Relaxed structures: TaNb2N3

In TaNb2N3, every N atom was replaced by C or P. Each began in the structure of TaNb2N3, and the atoms and the lattice relaxed within its symmetry.

TaNb2C3 (I4/mmm), held on the lattice of TaNb2N3, relaxed in PBEsol (VASP):
{"group": "I4/mmm", "cell": {"a": 3.097, "c": 13.144}, "sites": [["C", "2a", 0, 0, 0], ["C", "4e", 0, 0, 0.3348], ["Nb", "4e", 0, 0, 0.1687], ["Ta", "2b", 0, 0, 0.5]]}
